Relaxed structures: PbSnSSe

One point defect at a time was put into PbSnSSe: Se vacancy (site 2 of 2); S-on-Sn antisite (site 1 of 2); S-on-Pb antisite (site 1 of 2). The perfect cell has 36 atoms. Its lattice was held, and the atoms relaxed.

PbSnSSe (Cm), relaxed in r2SCAN:
{"group": "Cm", "cell": {"a": 7.433, "b": 12.695, "c": 7.385, "beta": 108.51}, "sites": [["Pb", "2a", 0.1536, 0, 0.501], ["Pb", "4b", 0.1478, 0.1678, 0.9804], ["S", "2a", 0.4249, 0.5, 0.7684], ["S", "4b", 0.4407, 0.1573, 0.7611], ["Se", "2a", 0.4341, 0, 0.266], ["Se", "4b", 0.4314, 0.3264, 0.2654], ["Sn", "2a", 0.1521, 0.5, 0.9671], ["Sn", "4b", 0.1478, 0.335, 0.4918]]}

A neutral Se vacancy (site 2 of 2) in PbSnSSe (Cm), 36-atom cell, relaxed in r2SCAN:
35
Lattice="1.3056 -6.3477 7.0158 1.3056 6.3477 7.0158 -9.8433 0 6.9094" pbc="T T T"
Pb -0.055 -0.046 3.54
S -2.471 0.058 5.315
Sn -4.932 0.097 6.747
Pb -1.236 -2.12 6.802
Pb -1.279 2.139 6.889
Se -3.749 -2.19 8.802
Se -7.276 0.065 8.811
Se -3.606 2.227 8.83
Se 0.068 -4.139 8.898
Se 0.012 -0.044 8.887
Se 0.275 3.981 8.945
Sn 1.484 1.899 10.241
Sn -6.103 -2.07 10.327
Sn -2.483 -4.247 10.385
Sn -6.239 2.148 10.391
Sn 1.163 -2.123 10.481
Sn -2.627 4.219 10.625
Pb -2.432 0.252 10.709
S -5.144 -0.354 12.085
S -0.309 1.886 12.083
S -4.847 4.606 12.14
S -8.469 2.015 12.209
S -0.926 -1.991 12.311
S -4.773 -4.285 12.357
S -8.53 -1.864 12.446
Sn -7.328 0.073 13.696
Pb -7.355 -4.214 13.835
Pb -3.685 -2.122 13.85
Sn 0.319 -0.075 13.763
Pb -3.759 2.298 13.846
Pb -7.287 4.062 13.927
Se -5.963 -2.177 15.797
Se -2.311 0.031 15.883
Pb -4.849 0.131 17.355
S -7.098 -0.242 19.541

A neutral Se vacancy (site 2 of 2) in PbSnSSe (Cm), 36-atom cell, relaxed in PBEsol:
35
Lattice="1.2123 -6.276 6.8309 1.2123 6.276 6.8309 -9.6743 0 6.8267" pbc="T T T"
Pb 0.002 0.001 3.457
S -2.531 0.014 5.094
Sn -4.85 0.031 6.685
Pb -1.222 2.072 6.739
Pb -1.2 -2.063 6.755
Se -0.036 -4.177 8.551
Se -3.717 -2.126 8.551
Se -7.192 0.018 8.59
Se -3.665 2.105 8.566
Se 0.013 4.079 8.633
Se 0.097 0.017 8.661
Sn -6.082 2.133 10.236
Sn -2.393 -4.163 10.286
Sn -6.055 -2.154 10.25
Sn 1.235 -2.13 10.312
Pb -2.453 0.009 10.318
Sn 1.186 2.067 10.29
Sn -2.487 4.211 10.288
S -5.025 -0.179 11.838
S -0.88 2.025 11.896
S -8.424 2.062 11.946
S -4.868 4.355 11.885
S -4.774 -4.197 11.968
S -1.134 -2.083 11.971
S -8.351 -1.88 12.128
Sn 0.084 -0.018 13.54
Sn -7.197 0.063 13.54
Pb -7.231 -4.2 13.568
Pb -3.611 -2.076 13.569
Pb -7.19 4.105 13.63
Pb -3.932 2.125 13.71
Se -6.063 -2.115 15.395
Se -2.363 0.026 15.414
Pb -4.854 0.157 16.999
S -7.245 -0.207 18.894

A neutral S-on-Sn antisite (site 1 of 2) in PbSnSSe (Cm), 36-atom cell, relaxed in r2SCAN:
36
Lattice="1.3056 -6.3477 7.0158 1.3056 6.3477 7.0158 -9.8433 0 6.9094" pbc="T T T"
Pb -0.18 0 3.602
S -2.276 0 5.347
Pb -1.253 -2.109 6.871
Pb -1.253 2.109 6.871
S -6.261 0 7.006
Se -3.537 -2.192 8.813
Se -3.537 2.192 8.813
Se 0.094 -4.139 8.903
Se 0.217 0 8.873
Se 0.094 4.139 8.903
Se -7.15 0 8.984
Sn -2.428 -4.225 10.407
Sn -2.428 4.225 10.407
Sn -6.064 -2.239 10.463
Sn 1.267 -2.112 10.462
Pb -2.387 0 10.45
Sn 1.267 2.112 10.462
Sn -6.064 2.239 10.463
S -4.952 -3.908 12.046
S -4.952 3.908 12.046
S -8.243 -2.02 12.211
S -8.243 2.02 12.211
S -0.949 -1.994 12.316
S -4.813 0 12.314
S -0.949 1.994 12.316
Sn -7.194 0 13.658
Pb -7.256 -4.281 13.75
Pb -3.602 -2.12 13.835
Sn 0.183 0 13.757
Pb -3.602 2.12 13.835
Pb -7.256 4.281 13.75
Se -5.923 -2.18 15.829
Se -5.923 2.18 15.829
Se -2.258 0 15.863
Pb -4.767 0 17.518
S -7.3 0 19.272

A neutral S-on-Sn antisite (site 1 of 2) in PbSnSSe (Cm), 36-atom cell, relaxed in PBEsol:
36
Lattice="1.2123 -6.276 6.8309 1.2123 6.276 6.8309 -9.6743 0 6.8267" pbc="T T T"
Pb -0.226 0 3.524
S -2.418 0 5.114
Pb -1.258 -2.039 6.744
Pb -1.258 2.039 6.744
S -6.11 0 6.882
Se 0.008 -4.147 8.54
Se 0.008 4.147 8.54
Se -3.596 -2.136 8.573
Se 0.16 0 8.585
Se -3.596 2.136 8.573
Se -7.22 0 8.775
Sn -2.435 -4.107 10.28
Sn -5.979 -2.125 10.296
Sn 1.239 -2.118 10.287
Pb -2.397 0 10.26
Sn -5.979 2.125 10.296
Sn 1.239 2.118 10.287
Sn -2.435 4.107 10.28
S -4.824 -3.9 11.774
S -4.824 3.9 11.774
S -4.872 0 11.913
S -8.262 -2.085 11.956
S -1.076 -2.027 11.96
S -1.076 2.027 11.96
S -8.262 2.085 11.956
Pb -7.184 -4.214 13.544
Sn -7.191 0 13.531
Pb -7.184 4.214 13.544
Pb -3.58 -2.067 13.611
Sn 0.055 0 13.571
Pb -3.58 2.067 13.611
Se -5.981 -2.08 15.409
Se -2.3 0 15.446
Se -5.981 2.08 15.409
Pb -4.763 0 17.257
S -7.343 0 18.722

A neutral S-on-Pb antisite (site 1 of 2) in PbSnSSe (Cm), 36-atom cell, relaxed in r2SCAN:
36
Lattice="1.3056 -6.3477 7.0158 1.3056 6.3477 7.0158 -9.8433 0 6.9094" pbc="T T T"
Pb -0.107 -0.089 3.547
S -2.431 0.017 5.507
Sn -4.771 0.107 6.784
Pb -0.984 2.064 6.811
Pb -1.329 -2.234 6.933
Se 0.876 4.521 7.852
Se -3.7 1.92 8.722
Se 0.202 -4.152 8.941
Se -3.557 -2.218 8.876
Se -7.31 -0.069 8.914
Se 0.13 -0.064 8.897
Sn -6.022 2.186 10.348
Sn -2.558 -4.299 10.442
Sn 1.141 2.153 10.357
Sn 1.286 -2.136 10.523
Sn -2.415 3.9 10.481
Sn -6.252 -2.216 10.561
Pb -2.418 -0.144 10.574
S -4.63 3.909 11.76
S 2.046 0.573 12.129
S -8.608 1.704 12.055
S -0.902 -2.079 12.294
S -1.439 2.206 12.335
S -4.599 -4.302 12.376
S -8.321 -2.032 12.372
S -4.86 -0.03 12.402
Sn -7.314 0.01 13.701
Pb -7.435 -4.286 13.848
Sn 0.156 -0.065 13.762
Pb -3.61 -2.041 13.923
Pb -3.808 2.08 13.954
S -6.958 5.132 14.099
Se -5.926 -2.222 15.798
Se -2.527 0.093 15.945
Se -6.17 2.153 16.11
Pb -4.91 -0.051 17.617

A neutral S-on-Pb antisite (site 1 of 2) in PbSnSSe (Cm), 36-atom cell, relaxed in PBEsol:
36
Lattice="1.2123 -6.276 6.8309 1.2123 6.276 6.8309 -9.6743 0 6.8267" pbc="T T T"
Pb -0.033 -0.061 3.529
S -2.522 0.034 5.181
Sn -4.797 0.013 6.725
Pb -1.099 2.118 6.708
Pb -1.254 -2.139 6.77
Se 0.688 4.387 7.874
Se -3.678 1.999 8.484
Se -0.06 -4.177 8.618
Se -3.698 -2.119 8.592
Se 0.03 -0.051 8.584
Se -7.109 0.052 8.785
Sn 1.105 2.17 10.181
Sn -2.341 4.109 10.233
Sn -2.49 -4.187 10.31
Sn 1.167 -2.107 10.284
Pb -2.463 -0.027 10.316
Sn -6.022 2.155 10.336
Sn -6.1 -2.235 10.36
S 1.99 0.303 11.719
S -4.54 3.958 11.652
S -1.2 -2.114 11.947
S -8.401 1.859 11.871
S -4.794 -4.196 12.048
S -4.95 -0.056 11.982
S -1.292 2.073 12.013
S -8.385 -2.12 12.064
Sn -0.023 0.01 13.479
Pb -7.334 -4.372 13.594
Pb -3.66 -2.051 13.638
Sn -7.259 -0.009 13.561
Pb -3.717 2.033 13.63
S -6.993 4.979 13.879
Se -6.086 -2.19 15.457
Se -2.418 -0.022 15.533
Se -6.114 2.015 15.538
Pb -4.955 -0.037 17.228
